Relaxed structures: NaCoF4

The amount of O in NaCoF4 was varied, by putting it in place of one F atom (next to 1 Co) in cells of 24, 12 and 6 atoms. In each cell the atoms and the lattice relaxed.

O substituting for F (next to 1 Co) in NaCoF4 (Cmmm), 6.25% O, spin-polarized, relaxed in PBEsol (Quantum ESPRESSO):
{"group": "Imm2", "cell": {"a": 7.122, "b": 12.46, "c": 6.852}, "sites": [["Co", "2a", 0, 0, 0.0083], ["Co", "2b", 0, 0.5, 0], ["Co", "4d", 0, 0.2491, 0.0002], ["F", "2a", 0, 0, 0.7451], ["F", "2b", 0, 0.5, 0.2646], ["F", "2b", 0, 0.5, 0.7353], ["F", "4d", 0, 0.248, 0.2652], ["F", "4d", 0, 0.2524, 0.7352], ["F", "8e", 0.1752, 0.1244, 0.9961], ["F", "8e", 0.1765, 0.3749, 0.0013], ["Na", "4d", 0, 0.1248, 0.5084], ["Na", "4d", 0, 0.3753, 0.4981], ["O", "2a", 0, 0, 0.2429]]}

O substituting for F (next to 1 Co) in NaCoF4 (Cmmm), 12.5% O, spin-polarized, relaxed in PBEsol (Quantum ESPRESSO):
12
Lattice="0.1878 -4.9247 3.1107 -0.1878 4.9247 3.1107 -4.9282 0.0137 -3.1107" pbc="T T T"
F -4.017 -0.84 -1.56
F -3.529 -3.656 0
O -1.156 -1.198 0
Co -0.04 -0.042 0
F -3.671 1.316 0
Na -2.399 -2.486 1.554
F -4.017 -0.84 1.56
F -0.886 0.88 1.551
Na -2.587 2.439 1.556
F -1.262 -1.308 3.111
Co -0.003 -0.003 3.111
F -0.886 0.88 4.671

O substituting for F (next to 1 Co) in NaCoF4 (Cmmm), 25% O, spin-polarized, relaxed in PBEsol (Quantum ESPRESSO):
6
Lattice="0 0 -3.0992 -0.1944 4.8977 0 4.9015 -0.0213 0" pbc="T T T"
F 4.031 0.867 -1.55
Na 2.295 2.378 -1.55
F 0.724 4.059 -1.55
F 1.209 1.252 0
O 3.55 3.677 0
Co 4.666 4.834 0
